Al10As2Sb5P3 (Pm)

This crystal was derived from Al5AsSb4 (R3m; itself made from AlSb by substitution) by replacing 37.5% of the Sb by P in an ordered pattern.

The geometry is from PBEsol (GPAW, 550 eV cutoff) under symmetry constraints. Single-point runs followed with the hybrid PBE0 (VASP). Values from the machine-learned potential PET-OMAD-S follow a separate relaxation.

Computing times, on virtual CPUs of a shared server
Method | k-points | One run
PBEsol (GPAW) | 5×3×1 | 7.1 min on 2 CPUs
PBE0 (VASP) | 3×2×1 | not given
PET-OMAD-S | n/a | 1.1 s on 1 CPU
One run is the wall time to compute the 20-atom cell from scratch, at fixed geometry with those k-points, plus any analysis of its bands, orbitals and charges, which differs between methods.

The formation energy's elemental references include orthorhombic P.

The crystal is monoclinic (Pm). Its primitive cell in extended XYZ format, in Å:
20
Lattice="4.1469 0 0 0 7.1624 0.0043 0 -2.3774 16.8442" pbc="T T T"
Al 0 7.015 0.184
Al 2.073 1.338 16.831
Al 2.073 5.939 3.289
Al 0 2.399 3.543
Al 2.073 1.051 6.658
Al 0 4.936 6.613
Al 0 -0.025 9.796
Al 2.073 3.603 10.128
Al 0 2.233 13.603
Al 2.073 -0.984 13.613
As 2.073 1.131 4.194
As 0 4.825 4.151
P 2.073 5.943 0.895
P 0 0.017 7.417
P 2.073 1.262 14.432
Sb 0 2.396 0.912
Sb 2.073 3.582 7.489
Sb 0 2.301 10.972
Sb 2.073 -1.105 10.947
Sb 0 4.763 14.398

Property | Method and value
Band gap (eV) | PBEsol gives 0.56, PBE0 gives 2.02
Formation energy (eV/atom) | PBEsol gives −0.274, PET-OMAD-S gives −0.275
Volume per atom (Å³) | PBEsol gives 25.02, PET-OMAD-S gives 24.95
Bulk modulus (GPa) | PET-OMAD-S gives 62

In PBEsol the gap is direct in this ordered cell; the valence edge is mainly Sb p. mBJ in the program VASP has no result, as it failed a test of convergence.

At 0 K, PET-OMAD-S finds no imaginary vibration at the zone centre. Its PBEsol energy of mixing from Al5AsSb4 and Al5AsP4 in the R3m structure is +29 meV/atom.